Relaxed structures: SnSi3C4

One point defect at a time was put into SnSi3C4: Si-on-C antisite; Si vacancy. The perfect cell has 32 atoms. Its lattice was held, and the atoms relaxed.

A neutral Si-on-C antisite in SnSi3C4 (P-43m), 32-atom cell, relaxed in PBEsol (GPAW):
{"group": "R3m", "cell": {"a": 12.803, "c": 7.84}, "sites": [["C", "9b", 0.0793, 0.1585, 0.6677], ["C", "9b", 0.1667, 0.3334, 0.3148], ["C", "9b", 0.1822, 0.0911, 0.3433], ["C", "18c", 0.0125, 0.2627, 0.007], ["Si", "3a", 0, 0, 0.9799], ["Si", "9b", 0.0952, 0.1904, 0.9095], ["Si", "9b", 0.1683, 0.0842, 0.5841], ["Si", "18c", 0.0031, 0.2503, 0.2505], ["Sn", "3a", 0, 0, 0.2773], ["Sn", "9b", 0.1686, 0.3373, 0.5801]]}

A neutral Si vacancy in SnSi3C4 (P-43m), 32-atom cell, relaxed in PBEsol (GPAW):
{"group": "I-42m", "cell": {"a": 9.053, "c": 9.053}, "sites": [["C", "8i", 0.1198, 0.1198, 0.8376], ["C", "8i", 0.1219, 0.1219, 0.3741], ["C", "16j", 0.1115, 0.381, 0.1321], ["Si", "2b", 0, 0, 0.5], ["Si", "4c", 0, 0.5, 0], ["Si", "16j", 0.0026, 0.2522, 0.2597], ["Sn", "8i", 0.2356, 0.2356, 0.0006]]}
